Relaxed structures: BaZn2

In BaZn2, every Zn atom was replaced by Mg, Ag or Hg. Each began in the structure of BaZn2, and the atoms and the lattice relaxed within its symmetry.

BaZn2 (C2/c), relaxed in PBEsol (VASP):
{"group": "C2/c", "cell": {"a": 9.298, "b": 7.475, "c": 4.915, "beta": 120.89}, "sites": [["Ba", "4e", 0, 0.1845, 0.25], ["Zn", "8f", 0.1685, 0.4081, 0.9169]]}

BaMg2 (C2/c), relaxed in PBEsol (VASP):
{"group": "C2/c", "cell": {"a": 10.248, "b": 8.683, "c": 5.47, "beta": 122.05}, "sites": [["Ba", "4e", 0, 0.193, 0.25], ["Mg", "8f", 0.1798, 0.4138, 0.9297]]}

BaMg2 (C2/c), relaxed in BEEF-vdW (VASP):
{"group": "C2/c", "cell": {"a": 10.395, "b": 8.8, "c": 5.531, "beta": 121.93}, "sites": [["Ba", "4e", 0, 0.1927, 0.25], ["Mg", "8f", 0.1796, 0.4134, 0.929]]}

BaAg2 (started in Cmmm), relaxed in BEEF-vdW (VASP):
{"group": "C2/m", "cell": {"a": 5.014, "b": 8.667, "c": 4.339, "beta": 90.03}, "sites": [["Ag", "4h", 0, 0.3332, 0.5], ["Ba", "2a", 0, 0, 0]]}

BaHg2 (Imma), relaxed in PBEsol (VASP):
{"group": "Imma", "cell": {"a": 5.138, "b": 7.884, "c": 8.8}, "sites": [["Ba", "4e", 0, 0.25, 0.965], ["Hg", "8h", 0, 0.0461, 0.3346]]}

BaHg2 (C2/c), held on the lattice of BaZn2, relaxed in PBEsol (VASP):
{"group": "C2/c", "cell": {"a": 9.296, "b": 7.479, "c": 4.914, "beta": 120.89}, "sites": [["Ba", "4e", 0, 0.1779, 0.25], ["Hg", "8f", 0.1775, 0.4138, 0.925]]}
